NiPd3Ag (C2/c)

NiPd3Ag was built from Pd4Ag (Immm) by replacing 25% of the Pd by Ni in an ordered pattern.

r2SCAN: meta-GGA DFT, gave the structure
HSE06: hybrid DFT, relaxed for itself
PBEsol: plane-wave DFT, relaxed for itself

Computing times, on virtual CPUs of a shared AMD EPYC server
Method | k-points | One run
r2SCAN | 7×7×7 | 2.4 min on 2 CPUs
PBEsol | 7×7×7 | 1.7 min on 2 CPUs
r2SCAN+rVV10 | 7×7×7 | 2.1 min on 2 CPUs
HSE06 | 7×7×7 | 2.8 min on 16 CPUs
One run is the wall time to compute the 10-atom cell from scratch, at fixed geometry with those k-points, plus any analysis of its bands, orbitals and charges, which differs between methods.

r2SCAN tends to overstate a metal's moments. HSE06 tends to make a metal's bands too wide and its moments too large, so a GGA is often nearer to measurement. The density of states is a broadened average over interpolated bands, and can be 20% or more from the value at the Fermi level itself. Bulk NiPd3Ag was computed with parallel spins. At its relaxed geometry under PBEsol, the lower of two antiparallel starts ends about 30 meV per magnetic atom higher, and no other order was tried. That test may not hold for r2SCAN, which finds much larger moments.

The crystal is monoclinic (C2/c). Its primitive cell in extended XYZ format, in Å:
10
Lattice="2.7397 3.9245 0 2.7408 -3.9252 0 -1.3699 -1.9622 -6.8386" pbc="T T T"
Pd 1.37 -1.963 -4.099
Pd 1.37 1.962 -4.121
Pd 0 0 -2.74
Pd 2.74 0 -2.718
Pd 1.37 1.962 -1.34
Pd 2.74 0 -5.499
Ni 1.37 -1.963 -1.497
Ni 0 0 -5.342
Ag 0 0 -0.004
Ag 1.37 -1.963 -6.835

Property | Method and value
Formation energy (eV/atom) | r2SCAN gives 0.029, HSE06 gives −0.146, PBEsol gives 0.067
Spin moment per atom (μB) | r2SCAN gives 0.32, HSE06 gives 0.37, PBEsol gives 0.30
Volume per atom (Å³) | r2SCAN gives 14.71, HSE06 gives 15.11, PBEsol gives 14.22
Bulk modulus (GPa) | PBEsol gives 182
Density of states within 0.4 eV of E_F (states/eV per atom) | r2SCAN gives 0.80, HSE06 gives 0.36, PBEsol gives 1.33

It has no band gap in r2SCAN, and the states at the Fermi level are mainly Pd d and Ni d. It has none in HSE06 either.

At 0 K, r2SCAN finds no imaginary vibration at the zone centre. In r2SCAN it is unstable against its elements.